Relaxed structures: Fe3Sn4

One point defect at a time was put into Fe3Sn4: Sn vacancy (site 1 of 2); Sn interstitial. The perfect cell has 28 atoms. Its lattice was held, and the atoms relaxed.

A neutral Sn vacancy (site 1 of 2) in Fe3Sn4 (C2/m), 28-atom cell, spin-polarized, relaxed in PBEsol:
27
Lattice="-4.4343 2.0602 -4.9943 0 -8.2409 0 -7.7828 2.0602 4.9468" pbc="T T T"
Fe -4.448 -2.076 -4.919
Sn -4.107 0.061 -3.377
Sn -4.103 -4.189 -3.338
Fe -1.924 -4.072 -1.808
Fe -8.085 -2.054 -1.794
Fe -1.921 -0.049 -1.817
Fe -8.058 2.05 -1.797
Sn -6.409 -0.016 -1.635
Sn -6.411 -4.109 -1.544
Sn -9.863 -4.102 -0.939
Sn -3.677 -2.053 -0.889
Sn -9.833 -0.012 -0.934
Fe -0.039 -8.226 0.02
Fe -6.051 -6.195 -0.028
Fe -6.093 -2.046 -0.022
Sn -2.555 -4.375 0.739
Sn -2.562 0.266 0.726
Sn -8.476 2.063 0.84
Sn -8.47 -2.057 0.869
Sn -5.795 -4.126 1.521
Sn -5.768 0.004 1.515
Fe -10.163 -4.127 1.682
Fe -10.231 -0.002 1.731
Fe -4.148 -6.176 1.834
Fe -4.122 -2.065 1.757
Sn -8.18 -4.113 3.466
Sn -8.046 -0.009 3.456

A neutral Sn interstitial in Fe3Sn4 (C2/m), 28-atom cell, spin-polarized, relaxed in PBEsol:
29
Lattice="-4.4343 2.0602 -4.9943 0 -8.2409 0 -7.7828 2.0602 4.9468" pbc="T T T"
Sn -4.432 -6.176 -4.807
Sn -4.163 -3.879 -3.257
Sn -4.196 -0.261 -3.216
Fe -2.075 -4.132 -1.668
Fe -8.074 -2.02 -1.701
Fe -1.983 0.024 -1.697
Fe -8.099 2.033 -1.675
Sn -6.421 -4.128 -1.516
Sn -6.439 0.016 -1.481
Sn -3.819 -6.132 -0.884
Sn -9.92 -0.053 -0.89
Sn -9.475 -4.075 -0.776
Sn -3.703 -2.107 -0.778
Fe -0.091 -4.135 0.002
Fe -6.136 -2.054 0.063
Fe -6.176 2.063 0.064
Sn -8.527 -1.956 0.942
Sn -2.713 0.05 0.945
Sn -8.674 1.958 0.86
Sn -2.429 -4.175 0.997
Sn -5.753 -4.116 1.537
Sn -5.792 -0.003 1.582
Fe -4.175 -6.165 1.789
Fe -10.163 -0.002 1.841
Fe -10.267 -4.154 1.856
Fe -4.154 -2.065 1.856
Fe -6.972 -6.172 2.652
Sn -8.112 -3.96 3.304
Sn -8.106 -0.151 3.391
